Relaxed structures: BaSi2

In BaSi2, a fraction x of the Si atoms was replaced by Ga. Every composition used one cell of 12 atoms with 8 of these sites, and the atoms and the lattice relaxed.

BaSi2 (P-3m1), relaxed in r2SCAN+D3(BJ) (our DFT code):
{"group": "P-3m1", "cell": {"a": 4.038, "c": 5.331}, "sites": [["Ba", "1a", 0, 0, 0], ["Si", "2d", "1/3", "2/3", 0.4369]]}

BaSi2 (P-3m1), relaxed in HSE12 (our DFT code):
{"group": "P-3m1", "cell": {"a": 4.041, "c": 5.388}, "sites": [["Ba", "1a", 0, 0, 0], ["Si", "2d", "1/3", "2/3", 0.5694]]}

BaSi2 (P-3m1), relaxed in rev-vdW-DF2 (CP2K):
{"group": "P-3m1", "cell": {"a": 4.065, "c": 5.354}, "sites": [["Ba", "1a", 0, 0, 0], ["Si", "2d", "1/3", "2/3", 0.432]]}

Ba4Ga3Si5 (P3m1), relaxed in PBEsol (our DFT code):
{"group": "P3m1", "cell": {"a": 8.349, "c": 5.041}, "sites": [["Ba", "1a", 0, 0, 0.9935], ["Ba", "3d", 0.5038, 0.0076, 0.0035], ["Ga", "3d", 0.1682, 0.3363, 0.4848], ["Si", "1b", "1/3", "2/3", 0.5302], ["Si", "1c", "2/3", "1/3", 0.5265], ["Si", "3d", 0.3356, 0.1678, 0.495]]}

Ba4Ga3Si5 (P3m1), relaxed in MS-B86bl (VASP):
{"group": "P3m1", "cell": {"a": 8.438, "c": 5.183}, "sites": [["Ba", "1a", 0, 0, 0.9899], ["Ba", "3d", 0.5034, 0.0069, 0.0041], ["Ga", "3d", 0.1696, 0.3392, 0.4913], ["Si", "1b", "1/3", "2/3", 0.534], ["Si", "1c", "2/3", "1/3", 0.5446], ["Si", "3d", 0.3367, 0.1683, 0.4818]]}

Ba4Ga3Si5 (P3m1), relaxed in HSE06 (our DFT code):
{"group": "P3m1", "cell": {"a": 8.396, "c": 5.157}, "sites": [["Ba", "1a", 0, 0, 0.9904], ["Ba", "3d", 0.5039, 0.0078, 0.0055], ["Ga", "3d", 0.1688, 0.3376, 0.4792], ["Si", "1b", "1/3", "2/3", 0.5396], ["Si", "1c", "2/3", "1/3", 0.5424], ["Si", "3d", 0.3363, 0.1681, 0.4912]]}

BaGaSi (P-6m2), relaxed in LDA (GPAW):
{"group": "P-6m2", "cell": {"a": 4.203, "c": 4.993}, "sites": [["Ba", "1a", 0, 0, 0], ["Ga", "1f", "2/3", "1/3", 0.5], ["Si", "1d", "1/3", "2/3", 0.5]]}

BaGaSi (P-6m2), relaxed in MS-B86bl (VASP):
{"group": "P-6m2", "cell": {"a": 4.264, "c": 5.137}, "sites": [["Ba", "1a", 0, 0, 0], ["Ga", "1f", "2/3", "1/3", 0.5], ["Si", "1d", "1/3", "2/3", 0.5]]}

Ba2Ga3Si (P6/mmm), relaxed in PBEsol (our DFT code):
{"group": "P6/mmm", "cell": {"a": 8.606, "c": 5.005}, "sites": [["Ba", "1a", 0, 0, 0], ["Ba", "3f", 0, 0.5, 0], ["Ga", "6m", 0.1685, 0.337, 0.5], ["Si", "2d", "1/3", "2/3", 0.5]]}

Ba2Ga3Si (P6/mmm), relaxed in MS-B86bl (VASP):
{"group": "P6/mmm", "cell": {"a": 8.742, "c": 5.109}, "sites": [["Ba", "1a", 0, 0, 0], ["Ba", "3f", 0, 0.5, 0], ["Ga", "6m", 0.1686, 0.3372, 0.5], ["Si", "2d", "1/3", "2/3", 0.5]]}

Ba2Ga3Si (P6/mmm), relaxed in HSE06 (our DFT code):
{"group": "P6/mmm", "cell": {"a": 8.697, "c": 5.128}, "sites": [["Ba", "1a", 0, 0, 0], ["Ba", "3f", 0, 0.5, 0], ["Ga", "6m", 0.1685, 0.337, 0.5], ["Si", "2d", "1/3", "2/3", 0.5]]}

BaGa2 (P6/mmm), relaxed in r2SCAN+D3(BJ) (our DFT code):
{"group": "P6/mmm", "cell": {"a": 4.387, "c": 5.101}, "sites": [["Ba", "1a", 0, 0, 0], ["Ga", "2d", "1/3", "2/3", 0.5]]}

BaGa2 (P6/mmm), relaxed in MS-B86bl (VASP):
{"group": "P6/mmm", "cell": {"a": 4.435, "c": 5.114}, "sites": [["Ba", "1a", 0, 0, 0], ["Ga", "2d", "1/3", "2/3", 0.5]]}

BaGa2 (P6/mmm), relaxed in rev-vdW-DF2 (CP2K):
{"group": "P6/mmm", "cell": {"a": 4.468, "c": 5.093}, "sites": [["Ba", "1a", 0, 0, 0], ["Ga", "2d", "1/3", "2/3", 0.5]]}
